Relaxed structures: Li2MnO3

In Li2MnO3, one Li atom in 12 (site 2 of 3) was replaced by Cd or Pt. All runs used one cell of 36 atoms, in which the atoms and the lattice relaxed.

Cd substituting for Li (site 2 of 3) in Li2MnO3 (C2/m), 1 in 12, spin-polarized, relaxed in LDA (Quantum ESPRESSO):
{"group": "C2/m", "cell": {"a": 9.6, "b": 8.468, "c": 8.18, "beta": 117.38}, "sites": [["Cd", "2b", 0, 0.5, 0], ["Li", "2d", 0, 0.5, 0.5], ["Li", "4g", 0, 0.155, 0], ["Li", "4i", 0.1597, 0, 0.832], ["Li", "4i", 0.1626, 0, 0.3318], ["Li", "8j", 0.1688, 0.3366, 0.3535], ["Mn", "4h", 0, 0.1653, 0.5], ["Mn", "8j", 0.1689, 0.3314, 0.8259], ["O", "4i", 0.0179, 0.5, 0.7434], ["O", "4i", 0.1501, 0, 0.5722], ["O", "4i", 0.1835, 0, 0.0988], ["O", "8j", 0.0076, 0.1786, 0.7348], ["O", "8j", 0.1614, 0.3186, 0.5936], ["O", "8j", 0.1759, 0.3176, 0.065]]}

Pt substituting for Li (site 2 of 3) in Li2MnO3 (C2/m), 1 in 12, spin-polarized, relaxed in LDA (Quantum ESPRESSO):
36
Lattice="0.7902 -4.2489 4.6958 0.7902 4.2489 4.6958 -6.5375 0 4.696" pbc="T T T"
Pt -0.826 -0.025 2.348
O -2.424 0.043 3.575
O -0.115 1.515 3.628
O -0.117 -1.556 3.665
Mn -1.703 -1.458 4.746
Li -4.095 0.004 4.696
Li 0.795 -0.002 4.736
Mn -1.708 1.434 4.725
O -0.745 2.693 5.727
O -0.747 -2.734 5.764
O -3.262 -1.527 5.76
O -5.765 0.043 5.817
O -0.995 0.001 5.759
O -3.252 1.534 5.755
Li -4.83 -1.386 7.009
Li -0.036 -1.321 7.044
Li -0.036 1.31 7.044
Li -4.835 1.396 7.009
Li -2.565 -2.853 7.078
Li -2.46 0.01 7.081
Li -2.57 2.863 7.079
O -4.147 -2.715 8.333
O -1.737 -1.497 8.348
O -4.01 0 8.325
O 0.923 0.001 8.328
O -1.738 1.503 8.345
O -4.138 2.722 8.328
Mn -5.697 2.791 9.341
Mn -5.692 -2.815 9.362
Mn -3.305 -1.394 9.392
Li -0.867 -0.002 9.351
Mn -3.305 1.406 9.392
O -4.872 -1.497 10.435
O -4.871 1.503 10.438
O -2.6 0 10.458
Li -4.149 0.01 11.703
